Computed properties of Ca4CuNi3Si8 (C2/m)

Ca4CuNi3Si8 was modelled from CaNiSi2 (Cmcm) by relaxing it anew from a structure of space group P63/mmc, then replacing 25% of the Ni by Cu in an ordered pattern.

Structure relaxed by PBEsol in a DFT program. Relaxed separately: the hybrid HSE06 and the machine-learned potential PET-OMat-S.

Computing times, on virtual CPUs of a shared AMD EPYC server
Method | k-points | One run
PBEsol | 8×8×8 | 1.7 min on 2 CPUs
r2SCAN | 8×8×8 | 3.6 min on 2 CPUs
HSE06 | 8×8×8 | 1.7 min on 16 CPUs
HISS | 8×8×8 | 82 s on 16 CPUs
PET-OMat-S | n/a | under 1 s on 1 CPU
One run is the wall time to compute the 16-atom cell from scratch, at fixed geometry with those k-points, plus any analysis of its bands, orbitals and charges, which differs between methods.

The properties listed below are for a state with no moment on Ni. HSE06 tends to make a metal's bands too wide and its moments too large, so a GGA is often nearer to measurement. The density of states is a broadened average over interpolated bands, and can be 20% or more from the value at the Fermi level itself.

The crystal is monoclinic (C2/m). Its primitive cell in fractional coordinates:
a, b, c = 3.857, 6.694, 11.257 Å; α, β, γ = 72.77°, 99.86°, 90°
Si 0.7192 0.6147 0.4384
Si 0.219 0.1134 0.4379
Si 0.2808 0.3853 0.5616
Si 0.781 0.8866 0.5621
Si 0.4661 0.2078 0.9321
Si 0.9667 0.6943 0.9335
Si 0.5339 0.7922 0.0679
Si 0.0333 0.3057 0.0665
Ca 0.8727 0.4617 0.7455
Ca 0.3744 0.959 0.7488
Ca 0.1273 0.5383 0.2545
Ca 0.6256 0.041 0.2512
Cu 0 0 0
Ni 0.5 0.5 0
Ni 0.7498 0.2502 0.4995
Ni 0.2502 0.7498 0.5005

Property | PBEsol | HSE06 | PET-OMat-S
Formation energy (eV/atom) | −0.560 | −0.484 | −0.490
Volume per atom (Å³) | 17.07 | 17.58 | 17.83
Bulk modulus (GPa) | 87 | n/a | 78
Density of states within 0.4 eV of E_F (states/eV per atom) | 0.31 | 0.24 | n/a

It has no band gap in PBEsol. It has none in HSE06 or HISS either.

At 0 K, PBEsol finds no imaginary vibration at the zone centre. Its PBEsol energy of mixing from CaNiSi2 and CaCuSi2 in the P63/mmc structure is −5 meV/atom.